Relaxed structures: ZrCuSiP

In ZrCuSiP, every Zr atom was replaced by Ti or Hf. Each began in the structure of ZrCuSiP, and the atoms and the lattice relaxed within its symmetry.

ZrCuSiP (P4/nmm), relaxed in LDA (VASP):
{"group": "P4/nmm", "origin": 2, "cell": {"a": 3.543, "c": 9.289}, "sites": [["Cu", "2a", 0.25, 0.75, 0], ["P", "2c", 0.25, 0.25, 0.1704], ["Si", "2b", 0.25, 0.75, 0.5], ["Zr", "2c", 0.25, 0.25, 0.7314]]}

ZrCuSiP (P4/nmm), relaxed in r2SCAN+rVV10 (our DFT code):
{"group": "P4/nmm", "origin": 2, "cell": {"a": 3.572, "c": 9.47}, "sites": [["Cu", "2a", 0.25, 0.75, 0], ["P", "2c", 0.25, 0.25, 0.1691], ["Si", "2b", 0.25, 0.75, 0.5], ["Zr", "2c", 0.25, 0.25, 0.7292]]}

TiCuSiP (P4/nmm), relaxed in LDA (VASP):
{"group": "P4/nmm", "origin": 2, "cell": {"a": 3.438, "c": 8.805}, "sites": [["Cu", "2a", 0.25, 0.75, 0], ["P", "2c", 0.25, 0.25, 0.185], ["Si", "2b", 0.25, 0.75, 0.5], ["Ti", "2c", 0.25, 0.25, 0.7265]]}

TiCuSiP (P4/nmm), relaxed in r2SCAN+rVV10 (our DFT code):
{"group": "P4/nmm", "origin": 2, "cell": {"a": 3.463, "c": 9.017}, "sites": [["Cu", "2a", 0.25, 0.75, 0], ["P", "2c", 0.25, 0.25, 0.1829], ["Si", "2b", 0.25, 0.75, 0.5], ["Ti", "2c", 0.25, 0.25, 0.724]]}

HfCuSiP (P4/nmm), relaxed in LDA (VASP):
{"group": "P4/nmm", "origin": 2, "cell": {"a": 3.518, "c": 9.222}, "sites": [["Cu", "2a", 0.25, 0.75, 0], ["Hf", "2c", 0.25, 0.25, 0.7295], ["P", "2c", 0.25, 0.25, 0.174], ["Si", "2b", 0.25, 0.75, 0.5]]}

HfCuSiP (P4/nmm), relaxed in r2SCAN+rVV10 (our DFT code):
{"group": "P4/nmm", "origin": 2, "cell": {"a": 3.544, "c": 9.404}, "sites": [["Cu", "2a", 0.25, 0.75, 0], ["Hf", "2c", 0.25, 0.25, 0.7271], ["P", "2c", 0.25, 0.25, 0.1729], ["Si", "2b", 0.25, 0.75, 0.5]]}

TiCuSiP (P4/nmm), held on the lattice of ZrCuSiP, relaxed in LDA (VASP):
{"group": "P4/nmm", "origin": 2, "cell": {"a": 3.543, "c": 9.29}, "sites": [["Cu", "2a", 0.25, 0.75, 0], ["P", "2c", 0.25, 0.25, 0.1801], ["Si", "2b", 0.25, 0.75, 0.5], ["Ti", "2c", 0.25, 0.25, 0.7239]]}

TiCuSiP (P4/nmm), held on the lattice of ZrCuSiP, relaxed in r2SCAN+rVV10 (our DFT code):
{"group": "P4/nmm", "origin": 2, "cell": {"a": 3.572, "c": 9.47}, "sites": [["Cu", "2a", 0.25, 0.75, 0], ["P", "2c", 0.25, 0.25, 0.1787], ["Si", "2b", 0.25, 0.75, 0.5], ["Ti", "2c", 0.25, 0.25, 0.7208]]}
